Relaxed structures: Ba3Ti2MoO9

One point defect at a time was put into Ba3Ti2MoO9: O vacancy (next to 1 Mo and 1 Ti); Ba vacancy (site 1 of 2). The perfect cell has 30 atoms. Its lattice was held, and the atoms relaxed.

Ba3Ti2MoO9 (P-3m1), relaxed in r2SCAN+rVV10:
{"group": "P-3m1", "cell": {"a": 5.654, "c": 6.93}, "sites": [["Ba", "1a", 0, 0, 0], ["Ba", "2d", "1/3", "2/3", 0.6696], ["Mo", "1b", 0, 0, 0.5], ["O", "3e", 0, 0.5, 0], ["O", "6i", 0.1663, 0.3326, 0.3342], ["Ti", "2d", "1/3", "2/3", 0.1633]]}

A neutral O vacancy (next to 1 Mo and 1 Ti) in Ba3Ti2MoO9 (P-3m1), 30-atom cell, relaxed in r2SCAN:
29
Lattice="5.67 0 0 -2.835 4.9104 0 0 0 13.8991" pbc="T T T"
O 2.846 0.01 0.02
O 4.249 2.441 0.02
O 1.424 2.451 0.042
Ti 2.865 1.619 1.083
Ba 0.024 3.259 2.263
O 1.389 0.769 2.373
O 4.11 0.9 2.41
O 2.864 3.323 2.373
Mo 5.605 0.038 3.359
O -0.055 1.723 4.617
O 1.316 4.096 4.617
Ba 2.814 1.649 4.677
Ti 0.114 3.208 5.902
O -1.42 2.486 6.901
Ba -2.828 4.906 6.925
O -0.027 4.897 6.901
O 1.416 2.456 6.969
Ti 2.874 1.614 8.152
O 4.267 0.81 9.237
O 1.45 0.81 9.262
O 2.859 3.249 9.262
Ba 0.01 3.268 9.268
Mo -2.816 4.9 10.415
O 0.016 1.637 11.586
Ba 2.847 1.63 11.592
O -1.393 4.078 11.593
O 1.426 4.078 11.586
Ti 0.013 3.266 12.712
Ba -2.82 4.902 13.847

A neutral O vacancy (next to 1 Mo and 1 Ti) in Ba3Ti2MoO9 (P-3m1), 30-atom cell, relaxed in PBEsol:
29
Lattice="5.633 0 0 -2.8165 4.8783 0 0 0 13.8075" pbc="T T T"
O 2.81 0.009 0.004
O 1.399 2.444 0.016
O 4.214 2.44 0.004
Ti 2.811 1.63 1.101
Ba 0.009 3.247 2.241
O 1.386 0.793 2.332
O 4.15 0.856 2.336
O 2.822 3.281 2.332
Mo 5.569 0.037 3.387
Ba 2.805 1.633 4.622
O -0.021 1.659 4.598
O 1.369 4.067 4.598
Ti 0.105 3.192 5.868
O 1.423 2.431 6.922
O -1.403 2.463 6.86
Ba -2.806 4.872 6.914
O -0.018 4.862 6.86
Ti 2.851 1.606 8.085
O 1.434 0.804 9.204
O 4.242 0.803 9.182
Ba 0.009 3.247 9.219
O 2.837 3.234 9.204
Mo -2.804 4.871 10.351
O 0.005 1.624 11.5
Ba 2.82 1.624 11.532
O -1.399 4.06 11.505
O 1.413 4.062 11.5
Ti -0.003 3.254 12.655
Ba 5.631 0.001 13.776

A neutral O vacancy (next to 1 Mo and 1 Ti) in Ba3Ti2MoO9 (P-3m1), 30-atom cell, relaxed in r2SCAN+rVV10:
29
Lattice="5.654 0 0 -2.827 4.8965 0 0 0 13.8595" pbc="T T T"
O 2.837 0.008 0.017
O 1.419 2.445 0.039
O 4.239 2.435 0.017
Ti 2.854 1.617 1.088
Ba 0.026 3.25 2.259
O 1.393 0.768 2.36
O 4.109 0.892 2.399
O 2.858 3.306 2.36
Mo 5.597 0.033 3.358
O -0.05 1.711 4.604
O 1.32 4.084 4.604
Ba 2.804 1.645 4.661
Ti 0.107 3.203 5.88
O -1.419 2.478 6.883
Ba -2.821 4.893 6.907
O -0.028 4.886 6.883
O 1.409 2.451 6.951
Ti 2.863 1.611 8.123
O 1.444 0.808 9.235
O 4.254 0.808 9.211
O 2.849 3.242 9.235
Ba 0.009 3.259 9.242
Mo -2.81 4.887 10.386
O 0.014 1.632 11.552
Ba 2.838 1.626 11.561
O -1.391 4.067 11.559
O 1.421 4.068 11.552
Ti 0.011 3.258 12.683
Ba -2.814 4.889 13.813

A neutral Ba vacancy (site 1 of 2) in Ba3Ti2MoO9 (P-3m1), 30-atom cell, relaxed in r2SCAN:
{"group": "P-3m1", "cell": {"a": 5.67, "c": 13.899}, "sites": [["Ba", "1b", 0, 0, 0.5], ["Ba", "2d", "1/3", "2/3", 0.162], ["Ba", "2d", "1/3", "2/3", 0.6659], ["Mo", "2c", 0, 0, 0.242], ["O", "3e", 0, 0.5, 0], ["O", "3f", 0, 0.5, 0.5], ["O", "6i", 0.1645, 0.329, 0.8293], ["O", "6i", 0.1658, 0.3317, 0.3323], ["Ti", "2d", "1/3", "2/3", 0.4173], ["Ti", "2d", "1/3", "2/3", 0.9287]]}

A neutral Ba vacancy (site 1 of 2) in Ba3Ti2MoO9 (P-3m1), 30-atom cell, relaxed in PBEsol:
{"group": "P-3m1", "cell": {"a": 5.633, "c": 13.808}, "sites": [["Ba", "1b", 0, 0, 0.5], ["Ba", "2d", "1/3", "2/3", 0.161], ["Ba", "2d", "1/3", "2/3", 0.6662], ["Mo", "2c", 0, 0, 0.2429], ["O", "3e", 0, 0.5, 0], ["O", "3f", 0, 0.5, 0.5], ["O", "6i", 0.1653, 0.3307, 0.8294], ["O", "6i", 0.1656, 0.3313, 0.3324], ["Ti", "2d", "1/3", "2/3", 0.4175], ["Ti", "2d", "1/3", "2/3", 0.9276]]}

A neutral Ba vacancy (site 1 of 2) in Ba3Ti2MoO9 (P-3m1), 30-atom cell, relaxed in r2SCAN+rVV10:
{"group": "P-3m1", "cell": {"a": 5.654, "c": 13.859}, "sites": [["Ba", "1b", 0, 0, 0.5], ["Ba", "2d", "1/3", "2/3", 0.1618], ["Ba", "2d", "1/3", "2/3", 0.6659], ["Mo", "2c", 0, 0, 0.242], ["O", "3e", 0, 0.5, 0], ["O", "3f", 0, 0.5, 0.5], ["O", "6i", 0.1649, 0.3298, 0.8295], ["O", "6i", 0.1659, 0.3317, 0.3323], ["Ti", "2d", "1/3", "2/3", 0.4173], ["Ti", "2d", "1/3", "2/3", 0.9283]]}
